Relaxed structures: In4NPSb2

In In4NPSb2, every In atom was replaced by B or Al. Each began in the structure of In4NPSb2, and the atoms and the lattice relaxed within its symmetry.

In4NPSb2 (R3m), unstable to distortion according to a learned potential, relaxed in optB88-vdW (CP2K):
{"group": "R3m", "cell": {"a": 4.295, "c": 43.24}, "sites": [["In", "3a", 0, 0, 0.0099], ["In", "3a", 0, 0, 0.2468], ["In", "3a", 0, 0, 0.484], ["In", "3a", 0, 0, 0.7562], ["N", "3a", 0, 0, 0.4338], ["P", "3a", 0, 0, 0.6953], ["Sb", "3a", 0, 0, 0.1813], ["Sb", "3a", 0, 0, 0.9428]]}

B4NPSb2 (R3m), unstable to distortion according to a learned potential, relaxed in optB88-vdW (CP2K):
{"group": "R3m", "cell": {"a": 3.431, "c": 32.958}, "sites": [["B", "3a", 0, 0, 0.2452], ["B", "3a", 0, 0, 0.517], ["B", "3a", 0, 0, 0.7522], ["B", "3a", 0, 0, 0.9885], ["N", "3a", 0, 0, 0.5634], ["P", "3a", 0, 0, 0.3037], ["Sb", "3a", 0, 0, 0.0591], ["Sb", "3a", 0, 0, 0.8209]]}

Al4NPSb2 (R3m), unstable to distortion according to a learned potential, relaxed in optB88-vdW (CP2K):
{"group": "R3m", "cell": {"a": 3.974, "c": 39.495}, "sites": [["Al", "3a", 0, 0, 0.2434], ["Al", "3a", 0, 0, 0.518], ["Al", "3a", 0, 0, 0.753], ["Al", "3a", 0, 0, 0.989], ["N", "3a", 0, 0, 0.5654], ["P", "3a", 0, 0, 0.3037], ["Sb", "3a", 0, 0, 0.0572], ["Sb", "3a", 0, 0, 0.8203]]}
